Relaxed structures: SmTl3

Films of SmTl3 with (111) faces were cut to different thicknesses. Each has the bulk's composition, and bare surfaces. The in-plane lattice was held at the bulk's, and all atoms relaxed.

SmTl3 (Pm-3m), spin-polarized, relaxed in PBEsol:
{"group": "Pm-3m", "cell": {"a": 4.753}, "sites": [["Sm", "1a", 0, 0, 0], ["Tl", "3c", 0, 0.5, 0.5]]}

SmTl3 (Pm-3m), spin-polarized, relaxed in r2SCAN:
{"group": "Pm-3m", "cell": {"a": 4.847}, "sites": [["Sm", "1a", 0, 0, 0], ["Tl", "3c", 0, 0.5, 0.5]]}

The (111) surface of SmTl3 (Pm-3m), 5.5 Å film, spin-polarized, relaxed in PBEsol:
8
Lattice="6.7216 0 0 -3.3608 5.821 0 0 0 15.7411" pbc="T T F"
Tl 0 1.828 6.436
Tl -1.778 4.907 6.436
Tl 1.778 4.907 6.436
Sm 3.361 1.94 6.776
Sm 0 3.881 8.965
Tl 1.583 0.914 9.305
Tl 5.139 0.914 9.305
Tl 3.361 3.993 9.305

The (111) surface of SmTl3 (Pm-3m), 5.5 Å film, spin-polarized, relaxed in r2SCAN:
8
Lattice="6.8542 0 0 -3.4271 5.9359 0 0 0 15.7411" pbc="T T F"
Tl 0 1.841 6.428
Tl -1.833 5.015 6.428
Tl 1.833 5.015 6.428
Sm 3.427 1.979 6.751
Sm 0 3.957 8.99
Tl 1.594 0.921 9.314
Tl 5.26 0.921 9.314
Tl 3.427 4.095 9.314

The (111) surface of SmTl3 (Pm-3m), 8.2 Å film, spin-polarized, relaxed in PBEsol:
12
Lattice="6.7216 0 0 -3.3608 5.821 0 0 0 18.4823" pbc="T T F"
Tl 0 1.888 6.475
Sm 3.361 1.94 6.493
Tl -1.726 4.877 6.475
Tl 1.726 4.877 6.475
Tl 1.68 0.97 9.241
Tl 5.041 0.97 9.241
Sm 0 3.881 9.241
Tl 3.361 3.881 9.241
Sm 0 0 11.989
Tl 3.361 0.053 12.008
Tl 1.726 2.884 12.008
Tl 4.996 2.884 12.008
